Relaxed structures: Zr3W2Si3

In Zr3W2Si3, every Zr atom was replaced by Ti, Nb or Hf. Each began in the structure of Zr3W2Si3, and the atoms and the lattice relaxed within its symmetry.

Nb3W2Si3 (P63/mcm), held on the lattice of Zr3W2Si3, relaxed in PBEsol (GPAW):
{"group": "P6_3/mcm", "cell": {"a": 7.668, "c": 5.231}, "sites": [["Nb", "6g", 0, 0.2524, 0.75], ["Si", "6g", 0, 0.3949, 0.25], ["W", "4d", "1/3", "2/3", 0]]}
